Computed properties of LiZnSbO4 (I-4)

This crystal was derived from LiZnPO4 (I-4) by replacing P by Sb.

How was it computed?
The geometry is from HSE06 (our DFT code, 420 eV cutoff) under symmetry constraints. Single-point runs followed with RPA@r2SCAN (VASP). Values from r2SCAN (our DFT code) and PBEsol+U (VASP; U = 5 eV on Zn d) follow a separate relaxation.

Computing times, on virtual CPUs of a shared AMD EPYC server
Method | k-points | One run
HSE06 (our DFT code) | 7×7×7 | 54 s on 4 CPUs
r2SCAN (our DFT code) | 7×7×7 | 46 s on 1 CPU
PBEsol+U (VASP) | 7×7×7 | not given
r2SCAN+rVV10 (our DFT code) | 7×7×7 | 26 s on 1 CPU
MS-PBEl (VASP) | 7×7×7 | not given
M06 (VASP) | 4×4×4 | not given
RPA@r2SCAN (VASP) | n/a | not given
HSE06+BSE (VASP) | 7×7×7 | not given
One run is the wall time to compute the 7-atom cell from scratch, at fixed geometry with those k-points, plus any analysis of its bands, orbitals and charges, which differs between methods. The time of a method with +BSE in its name includes its semilocal bands and screening, but not the run whose gap it borrows. The RPA's time for a cell covers about twenty starts of its program, on the primitive cell and several k-meshes, which count as one run.

The cell's proportions changed by 24% as it relaxed. Spin-orbit coupling is left out of the properties listed below, though the crystal holds Sb. The RPA's numerical error is about 5 meV per atom in a crystal with a clear gap and 15 in one without, or at times three times that, so it doesn't resolve smaller differences.

Where are the atoms?
The crystal is tetragonal (I-4). Its primitive cell in extended XYZ format, in Å:
7
Lattice="-2.3525 4.4778 -2.3525 2.3525 4.4778 2.3525 2.3525 -4.4778 -2.3525" pbc="T T T"
Li 0 0 0
O 1.303 3.407 1.024
O 1.328 1.071 -1.049
O 1.049 -1.071 -3.377
O 1.024 5.549 -1.303
Sb 2.352 2.239 0
Zn 0 4.478 0

Li has 4 O at 2.00 Å; Zn has 4 O at 1.97 Å; Sb has 4 O at 1.87 Å.

What does the calculation predict?
Property | Method and value
Band gap (eV) | HSE06 gives 3.92, r2SCAN gives 2.58, PBEsol+U gives 2.03
Formation energy (eV/atom) | HSE06 gives −1.481, r2SCAN gives −1.580, RPA@r2SCAN gives −1.632
Volume per atom (Å³) | HSE06 gives 14.16, r2SCAN gives 13.79, PBEsol+U gives 13.66
Bulk modulus (GPa) | PBEsol+U gives 46
Harmonic-mean electron mass (m_e) | r2SCAN gives 0.415, PBEsol+U gives 0.396
Shear modulus (GPa) | PBEsol+U gives 15

Excitons were added by the Bethe-Salpeter equation (HSE06+BSE, in VASP), on r2SCAN bands moved rigidly to the gap of HSE06. In tests, such excitons' binding energies lay 10 to 90% above those of published calculations. The ions are held still. In a polar crystal their screening weakens the real binding, at times severalfold if it is well under 1 eV. The equation's k-mesh and limited bands can put its refractive index 5% off, or 10% near the absorption edge. HSE06's gap is often 1 to 3 eV too narrow in a wide-gap crystal, and about 1 eV in a thin film, which puts the excitons too low by as much, and an index up to 15% too high. In HSE06+BSE, the lowest direct exciton's binding energy is 0.78 eV, the lowest bright exciton's energy is 3.20 eV and the mean refractive index at 589 nm is 1.94. The binding energy counts from the smallest direct gap, and that exciton is bright.

What is known of its stability?
At 0 K, HSE06 finds no imaginary vibration at the zone centre.